Relaxed structures: PtSSe

In a sheet of PtSSe, every Pt atom was replaced by Zr, Sn or Hf. Each began in the structure of PtSSe, and the atoms and the in-plane lattice relaxed within its symmetry.

A sheet of SnSSe, held on the lattice of PtSSe, relaxed in PBEsol (VASP):
6
Lattice="3.6121 0 0 0 6.2628 0 0 0 15.5985" pbc="T T F"
Se 0 2.077 6.151
S 1.806 5.195 6.309
Sn 1.806 3.132 7.81
Sn 0 6.231 7.788
S 0 4.169 9.289
Se 1.806 1.024 9.447
